Orthorhombic LaMn4Cu from first principles

The starting structure is that of Mg4LaCu (P-62m), with Mg replaced by Mn.

VASP relaxed the atoms and the lattice in PBE, with PBE PAW potentials (Mn_pv, Cu, La), a 520 eV cutoff, Gaussian smearing of 0.1 eV and 3×3×7 k-points along the computed cell's own vectors. The spins are collinear and spin–orbit coupling is left out, so no moment has an orbital part. An atom's moment is the part within a sphere round it, so the atoms' moments needn't add up to the cell's. In a test, such moments on V to Ni lay typically 0.2 to 0.4 μB from measured ordered moments. In a test, a search of spin orders like the one below ended with antiparallel spins for three in four known antiferromagnets, and with parallel ones for seven in eight ferromagnets.

Computing times, on virtual CPUs of a shared Intel Xeon server
Method | k-points | Work | Runs | Total CPU time
PBE (VASP) | 3×3×7 | 1 cell of 18 atoms, relaxed | 12 | 9.9 h
A total includes any relaxation, mostly from another method's geometry, and further runs for band edges, spin states, other properties or references, whose cells and meshes can differ.

The PBE formation energy is against the pure elements, each relaxed by the same method, and has no fitted corrections. In a test on known compounds, such values lay typically 0.05 eV per atom from measured enthalpies, and over 0.18 in one case of ten.

Net spin moment of the 18-atom cell: PBE gives 0.85 μB
Formation energy: PBE gives 0.296 eV/atom
Volume: PBE gives 16.95 Å³ per atom

In PBE the state given has antiparallel spins that don't cancel, and no gap or one of under 0.1 eV. Its spins started with sizes of 4 μB on Mn. The crystal was first relaxed from a start with parallel spins, and two other patterns of signs were then tried at that geometry. The lower lay 62 meV per atom of Mn below the first state, so it was relaxed in its turn and is the one given. The first had parallel spins, with a net moment of 39.98 μB for this cell. An order that wasn't tried may lie lower. The relaxation kept the symmetry of the atoms and their starting spins. Any distortions of under 0.02 Å were then averaged out. The crystal started in the space group P-62m and ended in Amm2. That change may belong to this one state at 0 K, and need not be seen in a sample.

As the formation energy is positive, the crystal is unstable against its elements in this method.

The crystal is orthorhombic (Amm2). Its 18-atom cell in POSCAR format:
LaMn4Cu
1.0
9.3929 -0.0315 0
-4.7237 8.1818 0
0 0 3.9781
Mn Cu La
12 3 3
Direct
0.5424 0.8306 0.5
0.2941 0.467 0.5
0.4576 0.2882 0.5
0.7059 0.173 0.5
0.8338 0.8455 0.5
0 0.1512 0.5
0.1662 0.0117 0.5
0.1729 0.7062 0.5
0 0.7316 0
0.8271 0.5333 0.5
0.2612 0.265 0
0.7388 0.0038 0
0 0.994 0
0.6625 0.3316 0
0.3375 0.6691 0
0 0.3966 0
0.3898 0.9957 0
0.6102 0.6059 0

Spin moments in μB, in the same order of atoms:
PBE: 3.29 3.34 3.29 3.34 −3.03 3.15 −3.03 −3.25 3.39 −3.25 −3.22 −3.22 −0.04 0.03 0.03 −0.01 −0.01 −0.01